Relaxed structures: Cu2CdSiS4

In Cu2CdSiS4, one Cu atom in 8 was replaced by Rh, Hf or Ta. All runs used one cell of 32 atoms, in which the atoms and the lattice relaxed.

Rh substituting for Cu in Cu2CdSiS4 (Pmn21), 1 in 8, spin-polarized, relaxed in r2SCAN:
32
Lattice="-0.0673 -6.5097 6.3208 -0.0315 6.4062 6.2137 -7.6509 -0.0727 6.3271" pbc="T T T"
Cu -1.949 1.102 3.128
S -2.11 -1.043 4.005
Cu -5.765 -1.211 6.337
Cu -1.908 -1.18 6.287
Si -0.046 1.983 6.316
Cd -3.861 2.216 6.256
Si -0.091 -4.464 6.374
S -0.157 -2.433 7.071
S -5.937 0.971 7.121
S -1.774 0.986 7.114
S -1.775 -5.53 7.166
S -3.821 -1.994 7.284
Si -3.827 -2.132 9.424
Cu -1.968 1.044 9.402
Cu -5.742 1.161 9.379
Si -3.852 4.33 9.441
Cd -7.626 -2.3 9.559
S -3.895 -4.197 10.03
S -3.846 2.262 10.014
S -5.49 -1.003 10.129
S -2.162 -1.099 10.293
S -5.543 5.363 10.267
S -0.082 1.84 10.438
S -7.676 1.734 10.503
Rh -5.981 -1.403 12.408
Cu -2.003 -1.298 12.593
Cd -3.934 2.052 12.558
S -7.672 3.988 13.199
S -6.015 0.833 13.427
S -3.95 -1.975 13.612
Cu -5.835 0.99 15.702
Cd -7.709 -2.422 15.921

Rh substituting for Cu in Cu2CdSiS4 (Pmn21), 1 in 8, spin-polarized, relaxed in PBEsol:
32
Lattice="-0.0788 -6.4689 6.2703 -0.0278 6.3443 6.1417 -7.578 -0.0922 6.2706" pbc="T T T"
Cu -1.935 1.086 3.091
S -2.081 -1.022 3.974
S -0.032 1.774 4.113
Cu -1.883 -1.173 6.232
Cd -3.851 2.21 6.177
Si -0.099 -4.436 6.311
Cu -5.723 -1.229 6.287
Si -0.052 1.956 6.258
S -0.146 -2.393 7
S -1.793 0.963 7.048
S -1.785 -5.51 7.109
S -5.864 0.927 7.058
S -3.782 -1.984 7.197
Si -3.79 -2.139 9.343
Cu -1.958 1.001 9.31
Cu -5.692 1.139 9.287
Si -3.813 4.273 9.336
Cd -7.525 -2.295 9.546
S -3.88 -4.215 9.929
S -3.806 2.201 9.914
S -5.429 -0.976 10.07
S -2.123 -1.104 10.216
S -5.505 5.306 10.174
S -0.087 1.792 10.298
Rh -5.938 -1.428 12.276
Cd -3.915 2.015 12.434
Cu -1.982 -1.324 12.489
S -7.591 3.942 13.112
S -5.949 0.741 13.279
S -3.946 -1.955 13.449
Cu -5.788 0.926 15.528
Cd -7.639 -2.457 15.769

Hf substituting for Cu in Cu2CdSiS4 (Pmn21), 1 in 8, spin-polarized, relaxed in r2SCAN:
32
Lattice="-0.0916 -6.4908 6.3372 0.0251 6.5299 6.3775 -7.6499 -0.05 6.3982" pbc="T T T"
Cu -1.78 1.018 3.147
Cd -0.081 -2.316 3.159
S -2.036 -1.025 4.207
S -0.007 1.923 4.257
Si -0.084 -4.537 6.41
Cu -5.802 -1.192 6.396
Si -0.149 2.101 6.41
Cu -1.823 -0.968 6.485
S -0.069 -2.395 7.042
S -1.814 -5.54 7.162
S -1.89 1.206 7.195
S -6.004 0.89 7.343
S -3.797 -1.774 7.351
S -3.496 4.545 7.748
Si -3.831 -2.131 9.464
Cu -1.991 1.19 9.506
Cu -5.699 1.182 9.596
S -3.837 -4.253 9.658
Si -3.743 4.471 9.857
S -5.561 -1.064 10.3
S -3.836 2.373 10.334
S -2.194 -1.031 10.355
S -5.522 5.493 10.498
S -0.064 1.9 10.608
Cd -4.466 -3.988 12.231
Cu -1.968 -1.136 12.63
Hf -5.555 -1.386 12.819
Cd -3.87 2.358 12.919
S -7.634 4.127 13.379
S -6.035 1.038 13.57
Cu -5.825 1.126 15.922
Cd -7.704 -2.277 16.038

Hf substituting for Cu in Cu2CdSiS4 (Pmn21), 1 in 8, spin-polarized, relaxed in PBEsol:
32
Lattice="-0.0716 -6.4612 6.28 0.0153 6.4679 6.2869 -7.5859 -0.0488 6.3181" pbc="T T T"
Cu -1.764 1.006 3.111
Cd -0.029 -2.3 3.153
S -1.983 -1.012 4.151
Si -0.074 -4.513 6.343
Cu -5.741 -1.187 6.315
Si -0.165 2.093 6.333
Cu -1.8 -0.955 6.407
S -0.084 -2.358 6.981
S -1.807 -5.529 7.106
S -1.905 1.186 7.112
S -3.756 -1.765 7.25
S -5.937 0.875 7.254
S -3.461 4.378 7.583
Si -3.786 -2.124 9.373
Cu -1.961 1.149 9.39
Cu -5.638 1.148 9.481
S -3.777 -4.26 9.569
Si -3.693 4.394 9.716
S -5.499 -1.037 10.235
S -3.79 2.293 10.202
S -2.141 -1.02 10.252
S -5.476 5.44 10.348
S -0.05 1.849 10.441
S -7.578 1.842 10.496
Cd -4.562 -3.964 12.021
Cu -1.96 -1.156 12.503
Hf -5.514 -1.356 12.739
Cd -3.826 2.325 12.747
S -7.579 4.127 13.217
S -5.974 1.032 13.41
Cu -5.757 1.066 15.713
Cd -7.627 -2.289 15.865

Ta substituting for Cu in Cu2CdSiS4 (Pmn21), 1 in 8, spin-polarized, relaxed in r2SCAN:
32
Lattice="0.0471 -6.5074 6.2575 -0.0363 6.5129 6.2628 -7.6552 0.0512 6.2534" pbc="T T T"
Cd -0.015 -2.311 3.105
Cu -1.916 1.119 3.151
S -2.083 -1.055 3.965
Si 0.031 -4.517 6.309
Cu -5.738 -1.127 6.258
Cu -1.826 -1.116 6.26
Si -0.073 2.164 6.274
Cd -3.848 2.251 6.284
S -0.099 4.241 6.807
S 0.011 -2.359 6.89
S -1.688 -5.512 7.125
S -5.95 1.035 7.111
S -1.71 1.054 7.086
S -3.786 -1.866 7.24
Si -3.802 -2.084 9.386
Cu -5.719 1.104 9.413
Cu -1.9 1.152 9.373
Si -3.834 4.43 9.422
Cd -0.019 -2.257 9.454
S -3.818 2.336 9.946
S -3.744 -4.157 9.986
S -5.564 -1.072 10.235
S -2.121 -1.013 10.196
S -5.555 5.464 10.219
S -7.641 1.942 10.403
Cu -1.949 -1.108 12.479
Cd -3.704 2.313 12.48
Ta -5.835 -0.823 12.638
S -3.857 -1.876 13.464
S -5.935 1.396 13.472
Cu -5.676 1.136 15.738
S -7.633 1.921 16.671

Ta substituting for Cu in Cu2CdSiS4 (Pmn21), 1 in 8, spin-polarized, relaxed in PBEsol:
32
Lattice="0.0568 -6.4675 6.2225 -0.0453 6.4506 6.2047 -7.5885 0.0512 6.2064" pbc="T T T"
Cd -0.027 -2.312 3.081
Cu -1.903 1.105 3.129
S -2.047 -1.034 3.945
Cu -5.682 -1.125 6.218
Cu -1.793 -1.106 6.21
Si -0.081 2.138 6.22
Cd -3.814 2.234 6.227
S -0.109 4.226 6.75
S 0.008 -2.328 6.858
S -1.718 1.025 7.044
S -1.679 -5.489 7.096
S -5.874 1.005 7.074
S -3.74 -1.853 7.161
Si -3.773 -2.086 9.316
Cu -1.876 1.131 9.304
Si -3.809 4.378 9.341
Cd -0.028 -2.264 9.402
Cu -5.667 1.081 9.352
S -3.705 -4.167 9.919
S -3.781 2.275 9.867
S -2.093 -1.001 10.129
S -5.533 5.416 10.147
S -5.542 -1.059 10.178
S -7.574 1.909 10.298
Cu -1.927 -1.114 12.384
Cd -3.656 2.279 12.371
Si -7.541 -4.448 12.486
Ta -5.798 -0.811 12.548
S -3.835 -1.857 13.331
S -5.866 1.388 13.377
Cu -5.625 1.083 15.605
S -7.555 1.88 16.526
